Relaxed structures: Al2CS

In strained Al2CS, one C atom in 7 was replaced by N, P or As. All runs used one cell of 28 atoms, in which the atoms and the lattice normal to the strained plane relaxed.

Al2CS (R3m), under -2% of biaxial strain in the (0001) plane (on the ordered crystal's own axes), relaxed in LDA (VASP):
{"group": "R3m", "cell": {"a": 3.386, "c": 17.958}, "sites": [["Al", "3a", 0, 0, 0.5196], ["Al", "3a", 0, 0, 0.9787], ["C", "3a", 0, 0, 0.8734], ["S", "3a", 0, 0, 0.3783]]}

N substituting for C in Al2CS (R3m), under -2% of biaxial strain in the (0001) plane (on the ordered crystal's own axes), 1 in 7, spin-polarized, relaxed in PBE (Quantum ESPRESSO):
{"group": "R3", "cell": {"a": 8.959, "c": 18.251}, "sites": [["Al", "3a", 0, 0, 0.5194], ["Al", "3a", 0, 0, 0.9781], ["Al", "9b", 0.0475, 0.2378, 0.6448], ["Al", "9b", 0.05, 0.2386, 0.1871], ["Al", "9b", 0.1424, 0.714, 0.5188], ["Al", "9b", 0.143, 0.7138, 0.9788], ["C", "9b", 0.0493, 0.2404, 0.5399], ["C", "9b", 0.1435, 0.7177, 0.8738], ["N", "3a", 0, 0, 0.8753], ["S", "3a", 0, 0, 0.3787], ["S", "9b", 0.0473, 0.2366, 0.0438], ["S", "9b", 0.144, 0.7141, 0.3792]]}

N substituting for C in Al2CS (R3m), under -2% of biaxial strain in the (0001) plane (on the ordered crystal's own axes), 1 in 7, spin-polarized, relaxed in LDA (VASP):
{"group": "R3", "cell": {"a": 8.959, "c": 17.857}, "sites": [["Al", "3a", 0, 0, 0.5188], ["Al", "3a", 0, 0, 0.9788], ["Al", "9b", 0.0475, 0.2379, 0.6453], ["Al", "9b", 0.0499, 0.2385, 0.1863], ["Al", "9b", 0.1428, 0.7138, 0.5183], ["Al", "9b", 0.1429, 0.7138, 0.9795], ["C", "9b", 0.0493, 0.2406, 0.5391], ["C", "9b", 0.1434, 0.7176, 0.8732], ["N", "3a", 0, 0, 0.875], ["S", "3a", 0, 0, 0.3793], ["S", "9b", 0.0473, 0.2366, 0.0446], ["S", "9b", 0.1442, 0.714, 0.3797]]}

P substituting for C in Al2CS (R3m), under -2% of biaxial strain in the (0001) plane (on the ordered crystal's own axes), 1 in 7, relaxed in PBE (Quantum ESPRESSO):
{"group": "R3", "cell": {"a": 8.959, "c": 18.55}, "sites": [["Al", "3a", 0, 0, 0.5221], ["Al", "3a", 0, 0, 0.9893], ["Al", "9b", 0.0415, 0.235, 0.1872], ["Al", "9b", 0.0474, 0.2384, 0.6452], ["Al", "9b", 0.1126, 0.7237, 0.515], ["Al", "9b", 0.1435, 0.713, 0.9774], ["C", "9b", 0.0395, 0.2317, 0.542], ["C", "9b", 0.1439, 0.7075, 0.8744], ["P", "3a", 0, 0, 0.8666], ["S", "3a", 0, 0, 0.3776], ["S", "9b", 0.0494, 0.2437, 0.0462], ["S", "9b", 0.1409, 0.7142, 0.3773]]}

P substituting for C in Al2CS (R3m), under -2% of biaxial strain in the (0001) plane (on the ordered crystal's own axes), 1 in 7, relaxed in LDA (VASP):
{"group": "R3", "cell": {"a": 8.959, "c": 18.136}, "sites": [["Al", "3a", 0, 0, 0.5209], ["Al", "3a", 0, 0, 0.99], ["Al", "9b", 0.0415, 0.2351, 0.1864], ["Al", "9b", 0.0471, 0.2382, 0.6459], ["Al", "9b", 0.1123, 0.7237, 0.5146], ["Al", "9b", 0.1439, 0.713, 0.978], ["C", "9b", 0.0394, 0.2314, 0.5413], ["C", "9b", 0.144, 0.7074, 0.8737], ["P", "3a", 0, 0, 0.8657], ["S", "3a", 0, 0, 0.3788], ["S", "9b", 0.0494, 0.2439, 0.0469], ["S", "9b", 0.1407, 0.7142, 0.378]]}

As substituting for C in Al2CS (R3m), under -2% of biaxial strain in the (0001) plane (on the ordered crystal's own axes), 1 in 7, spin-polarized, relaxed in PBE (Quantum ESPRESSO):
{"group": "R3", "cell": {"a": 8.959, "c": 18.616}, "sites": [["Al", "3a", 0, 0, 0.5229], ["Al", "3a", 0, 0, 0.9914], ["Al", "9b", 0.0398, 0.2342, 0.1873], ["Al", "9b", 0.0471, 0.2385, 0.6453], ["Al", "9b", 0.1067, 0.7258, 0.5143], ["Al", "9b", 0.1439, 0.713, 0.9771], ["As", "3a", 0, 0, 0.8647], ["C", "9b", 0.0376, 0.2303, 0.5425], ["C", "9b", 0.1438, 0.7058, 0.8745], ["S", "3a", 0, 0, 0.3774], ["S", "9b", 0.0498, 0.245, 0.0467], ["S", "9b", 0.14, 0.7141, 0.3769]]}

As substituting for C in Al2CS (R3m), under -2% of biaxial strain in the (0001) plane (on the ordered crystal's own axes), 1 in 7, spin-polarized, relaxed in LDA (VASP):
{"group": "R3", "cell": {"a": 8.959, "c": 18.194}, "sites": [["Al", "3a", 0, 0, 0.5214], ["Al", "3a", 0, 0, 0.9923], ["Al", "9b", 0.0401, 0.2345, 0.1864], ["Al", "9b", 0.0469, 0.2383, 0.6459], ["Al", "9b", 0.107, 0.7256, 0.5139], ["Al", "9b", 0.1442, 0.713, 0.9777], ["As", "3a", 0, 0, 0.8642], ["C", "9b", 0.0377, 0.23, 0.5417], ["C", "9b", 0.144, 0.7058, 0.8737], ["S", "3a", 0, 0, 0.3786], ["S", "9b", 0.0498, 0.2453, 0.0474], ["S", "9b", 0.1398, 0.7141, 0.3777]]}
